Gd2Rh6BC (Fm-3m)

Gd2Rh6BC was derived from SmRh3C (Pm-3m) by replacing 50% of the C by B in an ordered pattern, then replacing Sm by Gd.

How was it computed?
Structure relaxed by PBEsol in our DFT code. Relaxed separately: the machine-learned potential MACE-MPA-0.

Computing times, on virtual CPUs of a shared AMD EPYC server
Method | k-points | One run
PBEsol (our DFT code) | 8×8×8 | 3.8 min on 1 CPU
MS1 (VASP) | 8×8×8 | not given
MACE-MPA-0 | n/a | under 1 s on 1 CPU
PBEsol+DMFT (w2dynamics) | 10×10×10 | not given
One run is the wall time to compute the 10-atom cell from scratch, at fixed geometry with those k-points, plus any analysis of its bands, orbitals and charges, which differs between methods. DMFT's k-points and times are for primitive cells, which can have fewer atoms, and one run covers its bands and all the iterations of its loop.

The formation energy's elemental references include diamond-cubic C. PBEsol: Without U the 4f levels lie too near the Fermi level. Bulk Gd2Rh6BC was computed with parallel spins. At its relaxed geometry under PBEsol, the lower of two antiparallel starts ends within 15 meV per magnetic atom, so the true order is left open.

What does the calculation predict?
Property | Method and value
Formation energy (eV/atom) | PBEsol gives −0.643, MACE-MPA-0 gives −0.654
Spin moment per atom (μB) | PBEsol gives 1.39
Volume per atom (Å³) | PBEsol gives 14.28, MACE-MPA-0 gives 14.86
Bulk modulus (GPa) | MACE-MPA-0 gives 180

It has no band gap in PBEsol, and the states at the Fermi level are mainly Rh d. r2SCAN in our DFT code has no result, as it didn't converge within the allowed steps. The hybrid HSE06 in our DFT code has no result, as its electronic state failed the program's own checks. Dynamical mean-field theory (PBEsol+DMFT in w2dynamics; U = 4.5 eV and J = 0.67 eV on Rh d; no 4f states) describes the paramagnet at 600 K. Such results depend on U and J. The paramagnet is a Fermi liquid. It has a mass enhancement of 1.2 and no large unscreened d moment.

What has been measured?
A sample of this composition has been made, with a cell that fits Pm-3m (Pandey et al., 2020).

What is known of its stability?
At 0 K, MACE-MPA-0 finds no imaginary vibration in a supercell of 80 atoms.

Where are the atoms?
The crystal is cubic (Fm-3m). Its primitive cell in fractional coordinates:
a, b, c = 5.867, 5.867, 5.867 Å; α, β, γ = 60°, 90°, 60°
B 0.25 0.5 0.75
C 0.75 0.5 0.25
Rh 0.9968 0.5 0.0032
Rh 0.5032 0.5 0.4968
Rh 0.5032 0.9936 0.0032
Rh 0.9968 0.0064 0.4968
Rh 0.9968 0.5 0.4968
Rh 0.5032 0.5 0.0032
Gd 0 0 0
Gd 0.5 0 0.5